Relaxed structures: Ir7Al

In Ir7Al, every Ir atom was replaced by Ru, Rh or Pt. Each began in the structure of Ir7Al, and the atoms and the lattice relaxed within its symmetry.

Ir7Al (Fm-3m), relaxed in optB86b-vdW (VASP):
{"group": "Fm-3m", "cell": {"a": 7.701}, "sites": [["Al", "4b", 0, 0, 0.5], ["Ir", "4a", 0, 0, 0], ["Ir", "24d", 0, 0.25, 0.25]]}

Ir7Al (Fm-3m), relaxed in OFR2 (VASP):
{"group": "Fm-3m", "cell": {"a": 7.659}, "sites": [["Al", "4b", 0, 0, 0.5], ["Ir", "4a", 0, 0, 0], ["Ir", "24d", 0, 0.25, 0.25]]}

Ir7Al (Fm-3m), relaxed in r2SCAN+rVV10 (VASP):
{"group": "Fm-3m", "cell": {"a": 7.672}, "sites": [["Al", "4b", 0, 0, 0.5], ["Ir", "4a", 0, 0, 0], ["Ir", "24d", 0, 0.25, 0.25]]}

Ru7Al (Fm-3m), relaxed in r2SCAN+rVV10 (VASP):
{"group": "Fm-3m", "cell": {"a": 7.566}, "sites": [["Al", "4b", 0, 0, 0.5], ["Ru", "4a", 0, 0, 0], ["Ru", "24d", 0, 0.25, 0.25]]}

Rh7Al (Fm-3m), relaxed in optB86b-vdW (VASP):
{"group": "Fm-3m", "cell": {"a": 7.597}, "sites": [["Al", "4b", 0, 0, 0.5], ["Rh", "4a", 0, 0, 0], ["Rh", "24d", 0, 0.25, 0.25]]}

Rh7Al (Fm-3m), relaxed in OFR2 (VASP):
{"group": "Fm-3m", "cell": {"a": 7.561}, "sites": [["Al", "4b", 0, 0, 0.5], ["Rh", "4a", 0, 0, 0], ["Rh", "24d", 0, 0.25, 0.25]]}

Rh7Al (Fm-3m), relaxed in r2SCAN+rVV10 (VASP):
{"group": "Fm-3m", "cell": {"a": 7.58}, "sites": [["Al", "4b", 0, 0, 0.5], ["Rh", "4a", 0, 0, 0], ["Rh", "24d", 0, 0.25, 0.25]]}

Pt7Al (Fm-3m), relaxed in optB86b-vdW (VASP):
{"group": "Fm-3m", "cell": {"a": 7.858}, "sites": [["Al", "4b", 0, 0, 0.5], ["Pt", "4a", 0, 0, 0], ["Pt", "24d", 0, 0.25, 0.25]]}

Pt7Al (Fm-3m), relaxed in OFR2 (VASP):
{"group": "Fm-3m", "cell": {"a": 7.812}, "sites": [["Al", "4b", 0, 0, 0.5], ["Pt", "4a", 0, 0, 0], ["Pt", "24d", 0, 0.25, 0.25]]}

Pt7Al (Fm-3m), relaxed in r2SCAN+rVV10 (VASP):
{"group": "Fm-3m", "cell": {"a": 7.827}, "sites": [["Al", "4b", 0, 0, 0.5], ["Pt", "4a", 0, 0, 0], ["Pt", "24d", 0, 0.25, 0.25]]}

Pt7Al (Fm-3m), held on the lattice of Ir7Al, relaxed in r2SCAN (our DFT code):
{"group": "Fm-3m", "cell": {"a": 7.67}, "sites": [["Al", "4b", 0, 0, 0.5], ["Pt", "4a", 0, 0, 0], ["Pt", "24d", 0, 0.25, 0.25]]}

Pt7Al (Fm-3m), held on the lattice of Ir7Al, relaxed in PBEsol (our DFT code):
{"group": "Fm-3m", "cell": {"a": 7.644}, "sites": [["Al", "4b", 0, 0, 0.5], ["Pt", "4a", 0, 0, 0], ["Pt", "24d", 0, 0.25, 0.25]]}

Pt7Al (Fm-3m), held on the lattice of Ir7Al, relaxed in optB86b-vdW (VASP):
{"group": "Fm-3m", "cell": {"a": 7.701}, "sites": [["Al", "4b", 0, 0, 0.5], ["Pt", "4a", 0, 0, 0], ["Pt", "24d", 0, 0.25, 0.25]]}

Pt7Al (Fm-3m), held on the lattice of Ir7Al, relaxed in OFR2 (VASP):
{"group": "Fm-3m", "cell": {"a": 7.659}, "sites": [["Al", "4b", 0, 0, 0.5], ["Pt", "4a", 0, 0, 0], ["Pt", "24d", 0, 0.25, 0.25]]}

Pt7Al (Fm-3m), held on the lattice of Ir7Al, relaxed in r2SCAN+rVV10 (VASP):
{"group": "Fm-3m", "cell": {"a": 7.672}, "sites": [["Al", "4b", 0, 0, 0.5], ["Pt", "4a", 0, 0, 0], ["Pt", "24d", 0, 0.25, 0.25]]}
